Ag4SiSe4 (Cm)

The starting structure is a calculated one from the Alexandria database (agm006030989).

How was it computed?
The geometry is from r2SCAN (our DFT code, 500 eV cutoff) under symmetry constraints. Single-point runs followed with the hybrid HSE06 (our DFT code). Values from PBEsol (our DFT code) and the machine-learned potential MACE-MPA-0 follow a separate relaxation.

Computing times, on virtual CPUs of a shared AMD EPYC server
Method | k-points | One run
r2SCAN (our DFT code) | 5×5×6 | 2.5 min on 1 CPU
r2SCAN (VASP) | 5×5×6 | not given
PBEsol (our DFT code) | 5×5×6 | 85 s on 1 CPU
MS-PBEl (VASP) | 5×5×6 | not given
r2SCAN+D3(BJ) (our DFT code) | 5×5×6 | 90 s on 1 CPU
HISS (our DFT code) | 3×3×3 | 1.7 min on 1 CPU
HSE06 (our DFT code) | 3×3×3 | 98 s on 1 CPU
MACE-MPA-0 | n/a | under 1 s on 1 CPU
One run is the wall time to compute the 9-atom cell from scratch, at fixed geometry with those k-points, plus any analysis of its bands, orbitals and charges, which differs between methods. Semilocal runs correct the energies, forces and stresses of HISS (our DFT code) and HSE06 (our DFT code) for a coarse k-mesh, and a single run's time leaves them out.

The HSE06 k-mesh is coarse, which can put its gap about 0.1 eV off.

What does the calculation predict?
Property | r2SCAN | HSE06 | PBEsol | MACE-MPA-0
Band gap (eV) | 0.51 | 0.96 | 0.21 | n/a
Formation energy (eV/atom) | −0.220 | n/a | −0.127 | −0.177
Volume per atom (Å³) | 22.82 | n/a | 21.59 | 23.38
Bulk modulus (GPa) | n/a | n/a | 53 | 37
Harmonic-mean electron mass (m_e) | 0.242 | 0.228 | n/a | n/a
Harmonic-mean hole mass (m_e) | 1.49 | n/a | n/a | n/a

In r2SCAN the gap is indirect; the valence edge is mainly Se p and Ag d. The hybrid HISS in our DFT code disagrees on the band gap, giving 1.30 eV.

What is known of its stability?
At 0 K, PBEsol finds no imaginary vibration at the zone centre.

Where are the atoms?
The crystal is monoclinic (Cm). Its primitive cell in POSCAR format:
Ag4SiSe4
1.0
4.5576 -4.5149 0.0192
4.5576 4.5149 0.0192
-4.4221 0 4.9726
Si Se Ag
1 4 4
Direct
0.5907 0.5907 0.2864
0.5696 0.5696 0.613
0.922 0.922 0.5283
0.2242 0.6247 0.0082
0.6247 0.2242 0.0082
0.9996 0.9996 0.001
0.2465 0.2465 0.5735
0.0877 0.5143 0.3031
0.5143 0.0877 0.3031

Si has 4 Se at 2.30 to 2.31 Å.